Relaxed structures: Co2Al5

In Co2Al5, one Al atom in 20 (next to 6 Al and 6 Co) was replaced by Ru or Pd. All runs used one cell of 28 atoms, in which the atoms and the lattice relaxed.

Ru substituting for Al (next to 6 Al and 6 Co) in Co2Al5 (P63/mmc), 1 in 20, relaxed in r2SCAN (our DFT code):
{"group": "P-3m1", "cell": {"a": 7.568, "c": 7.646}, "sites": [["Al", "1a", 0, 0, 0], ["Al", "6i", 0.0662, 0.5331, 0.7483], ["Al", "6i", 0.1897, 0.3794, 0.4378], ["Al", "6i", 0.196, 0.3919, 0.0592], ["Co", "2d", "1/3", "2/3", 0.2519], ["Co", "6i", 0.1271, 0.2543, 0.7571], ["Ru", "1b", 0, 0, 0.5]]}

Ru substituting for Al (next to 6 Al and 6 Co) in Co2Al5 (P63/mmc), 1 in 20, relaxed in PBEsol (Quantum ESPRESSO):
{"group": "P-3m1", "cell": {"a": 7.563, "c": 7.636}, "sites": [["Al", "1a", 0, 0, 0], ["Al", "6i", 0.0674, 0.5337, 0.7483], ["Al", "6i", 0.1898, 0.3796, 0.438], ["Al", "6i", 0.1963, 0.3926, 0.0584], ["Co", "2d", "1/3", "2/3", 0.2522], ["Co", "6i", 0.1268, 0.2537, 0.7568], ["Ru", "1b", 0, 0, 0.5]]}

Ru substituting for Al (next to 6 Al and 6 Co) in Co2Al5 (P63/mmc), 1 in 20, relaxed in r2SCAN+rVV10 (our DFT code):
{"group": "P-3m1", "cell": {"a": 7.554, "c": 7.634}, "sites": [["Al", "1a", 0, 0, 0], ["Al", "6i", 0.0664, 0.5332, 0.7484], ["Al", "6i", 0.19, 0.38, 0.4382], ["Al", "6i", 0.196, 0.3921, 0.059], ["Co", "2d", "1/3", "2/3", 0.2518], ["Co", "6i", 0.1268, 0.2536, 0.757], ["Ru", "1b", 0, 0, 0.5]]}

Ru substituting for Al (next to 6 Al and 6 Co) in Co2Al5 (P63/mmc), 1 in 20, relaxed in HSE06 (our DFT code):
{"group": "P-3m1", "cell": {"a": 7.543, "c": 7.66}, "sites": [["Al", "1a", 0, 0, 0], ["Al", "6i", 0.0704, 0.5352, 0.2523], ["Al", "6i", 0.1878, 0.3757, 0.5643], ["Al", "6i", 0.1967, 0.3934, 0.9398], ["Co", "2d", "1/3", "2/3", 0.7459], ["Co", "6i", 0.1287, 0.2574, 0.2413], ["Ru", "1b", 0, 0, 0.5]]}

Pd substituting for Al (next to 6 Al and 6 Co) in Co2Al5 (P63/mmc), 1 in 20, relaxed in r2SCAN (our DFT code):
{"group": "P-3m1", "cell": {"a": 7.608, "c": 7.587}, "sites": [["Al", "1a", 0, 0, 0], ["Al", "6i", 0.0652, 0.5326, 0.7472], ["Al", "6i", 0.1909, 0.3817, 0.4381], ["Al", "6i", 0.1952, 0.3904, 0.06], ["Co", "2d", "1/3", "2/3", 0.25], ["Co", "6i", 0.1295, 0.259, 0.7568], ["Pd", "1b", 0, 0, 0.5]]}

Pd substituting for Al (next to 6 Al and 6 Co) in Co2Al5 (P63/mmc), 1 in 20, relaxed in PBEsol (Quantum ESPRESSO):
{"group": "P-3m1", "cell": {"a": 7.599, "c": 7.584}, "sites": [["Al", "1a", 0, 0, 0], ["Al", "6i", 0.0667, 0.5334, 0.7471], ["Al", "6i", 0.1909, 0.3818, 0.4385], ["Al", "6i", 0.1956, 0.3912, 0.0594], ["Co", "2d", "1/3", "2/3", 0.2507], ["Co", "6i", 0.1292, 0.2583, 0.757], ["Pd", "1b", 0, 0, 0.5]]}

Pd substituting for Al (next to 6 Al and 6 Co) in Co2Al5 (P63/mmc), 1 in 20, relaxed in r2SCAN+rVV10 (our DFT code):
{"group": "P-3m1", "cell": {"a": 7.592, "c": 7.575}, "sites": [["Al", "1a", 0, 0, 0], ["Al", "6i", 0.0655, 0.5327, 0.7473], ["Al", "6i", 0.191, 0.3821, 0.4383], ["Al", "6i", 0.1953, 0.3905, 0.0598], ["Co", "2d", "1/3", "2/3", 0.2499], ["Co", "6i", 0.1291, 0.2582, 0.7568], ["Pd", "1b", 0, 0, 0.5]]}

Pd substituting for Al (next to 6 Al and 6 Co) in Co2Al5 (P63/mmc), 1 in 20, relaxed in HSE06 (our DFT code):
{"group": "P-3m1", "cell": {"a": 7.591, "c": 7.571}, "sites": [["Al", "1a", 0, 0, 0], ["Al", "6i", 0.0678, 0.5339, 0.2528], ["Al", "6i", 0.1907, 0.3814, 0.5622], ["Al", "6i", 0.196, 0.392, 0.9404], ["Co", "2d", "1/3", "2/3", 0.75], ["Co", "6i", 0.1311, 0.2622, 0.2428], ["Pd", "1b", 0, 0, 0.5]]}
